Crystal record: InGaAlP3 (Cm)

The starting structure is that of AlP (F-43m), with 1/3 of the Al replaced by In and 1/3 of the Al replaced by Ga in one ordered arrangement.

How was it computed?
We optimised the atoms and lattice with plane-wave PBE in Quantum ESPRESSO, keeping the symmetry. We then ran the hybrid HSE06@PBE (GPAW) on the result. For comparison we relaxed it with the machine-learned potential PET-MAD-S 1.6.

Computing times, on virtual CPUs of a shared server
Method | k-points | One run
PBE (Quantum ESPRESSO) | 6×5×6 | 1.8 min on 6 CPUs
HSE06@PBE (GPAW) | 4×3×4 | not given
PET-MAD-S 1.6 | n/a | under 1 s on 1 CPU
One run is the wall time to compute the 6-atom cell from scratch, at fixed geometry with those k-points, plus any analysis of its bands, orbitals and charges, which differs between methods.

The formation energy's elemental references include orthorhombic P.

Where are the atoms?
Monoclinic, Cm (No. 8), with a = 13.239 Å, b = 3.989 Å, c = 5.655 Å, β = 115.3°
Al 2a (0.3356, 0, 0.336)
P 2a (0.1671, 0, 0.946), 2a (0.8420, 0, 0.577), 2a (0.4911, 0, 0.229)
Ga 2a (0.9976, 0, 0.997)
In 2a (0.6667, 0, 0.666)

Al has 4 P at 2.38 to 2.40 Å; In has 4 P at 2.54 to 2.57 Å; Ga has 4 P at 2.38 to 2.41 Å.

What does the calculation predict?
Property | PBE | HSE06@PBE | PET-MAD-S 1.6
Band gap (eV) | 1.47 | 2.24 | n/a
Formation energy (eV/atom) | −0.425 | n/a | −0.533
Volume per atom (Å³) | 22.50 | n/a | 22.01
Bulk modulus (GPa) | n/a | n/a | 74

In PBE the gap is direct; the valence edge is mainly P p; the conduction edge is mainly P s and Ga s.

What is known of its stability?
At 0 K, PET-MAD-S 1.6 finds no imaginary vibration in a supercell of 48 atoms.